Relaxed structures: ScTaGe4

A uniaxial stress strained ScTaGe4 along [100]. Positive strain is tensile. Indices refer to the conventional cell of the ordered crystal (F222). The atoms and the rest of the lattice relaxed, so that the only stress is the imposed one.

ScTaGe4 (F222), -0.8% uniaxial strain along [100], relaxed in PBE (GPAW):
{"group": "F222", "cell": {"a": 5.12, "b": 8.839, "c": 9.063}, "sites": [["Ge", "8f", 0, 0.1606, 0], ["Ge", "8i", 0.25, 0.085, 0.25], ["Sc", "4b", 0, 0, 0.5], ["Ta", "4d", 0.25, 0.25, 0.75]]}

ScTaGe4 (F222), +0.8% uniaxial strain along [100], relaxed in PBE (GPAW):
{"group": "F222", "cell": {"a": 5.202, "b": 8.822, "c": 9.029}, "sites": [["Ge", "8f", 0, 0.1613, 0], ["Ge", "8i", 0.25, 0.0841, 0.25], ["Sc", "4b", 0, 0, 0.5], ["Ta", "4d", 0.25, 0.25, 0.75]]}

ScTaGe4 (F222), +1.6% uniaxial strain along [100], relaxed in PBE (GPAW):
{"group": "F222", "cell": {"a": 5.243, "b": 8.817, "c": 9.012}, "sites": [["Ge", "8f", 0, 0.1616, 0], ["Ge", "8i", 0.25, 0.0837, 0.25], ["Sc", "4b", 0, 0, 0.5], ["Ta", "4d", 0.25, 0.25, 0.75]]}

ScTaGe4 (F222), +1.6% uniaxial strain along [100], other dimensions held, relaxed in PBE (GPAW):
{"group": "F222", "cell": {"a": 5.243, "b": 8.83, "c": 9.046}, "sites": [["Ge", "8f", 0, 0.1615, 0], ["Ge", "8i", 0.25, 0.0837, 0.25], ["Sc", "4b", 0, 0, 0.5], ["Ta", "4d", 0.25, 0.25, 0.75]]}
